Monoclinic Hf2Ta3NbC6 from first principles

The starting structure is that of TaC (Fm-3m), with 1/6 of the Ta replaced by Nb and 1/3 of the Ta replaced by Hf in one ordered arrangement.

The geometry is from r2SCAN (our DFT code, 500 eV cutoff) under symmetry constraints. Values from PBEsol (our DFT code) and the machine-learned potential MACE-MPA-0 follow a separate relaxation.

Computing times, on virtual CPUs of a shared Intel Xeon (Granite Rapids) server
Method | k-points | One run
r2SCAN (our DFT code) | 6×10×4 | 4 min on 2 CPUs
r2SCAN (VASP) | 6×10×4 | not given
PBEsol (our DFT code) | 6×10×4 | 3.2 min on 1 CPU
r2SCAN+SOC (our DFT code) | 6×10×4 | 16 min on 2 CPUs
MACE-MPA-0 | n/a | under 1 s on 1 CPU
One run is the wall time to compute the 12-atom cell from scratch, at fixed geometry with those k-points, plus any analysis of its bands, orbitals and charges, which differs between methods.

The formation energy's elemental references include diamond-cubic C. The density of states is a broadened average over interpolated bands, and can be 20% or more from the value at the Fermi level itself. The k-mesh alone can make changes of about 3% in the density of states, so its trend here is hardly resolved.

Property | r2SCAN | PBEsol | MACE-MPA-0
Formation energy (eV/atom) | −0.897 | −0.812 | −0.795
Volume per atom (Å³) | 11.55 | 11.34 | 11.59
Bulk modulus (GPa) | n/a | n/a | 342
Density of states within 0.4 eV of E_F (states/eV per atom) | 0.26 | 0.28 | n/a

It has no band gap in r2SCAN, and the states at the Fermi level are mainly Ta d and C p.

At 0 K, MACE-MPA-0 finds no imaginary vibration in a supercell of 24 atoms.

The crystal is monoclinic (Pm). Its primitive cell in extended XYZ format, in Å:
12
Lattice="5.5403 0 0.001 0 3.1975 0 -0.0032 0 7.8211" pbc="T T T"
C 3.701 0 6.465
C 0.91 1.599 6.472
C 5.526 0 3.905
C 4.616 1.599 1.367
C 2.781 1.599 3.895
C 1.847 0 1.366
Nb 1.846 0 5.167
Hf 0.002 0 0
Hf 2.765 1.599 7.812
Ta 0.921 1.599 2.657
Ta 4.62 1.599 5.179
Ta 3.686 0 2.65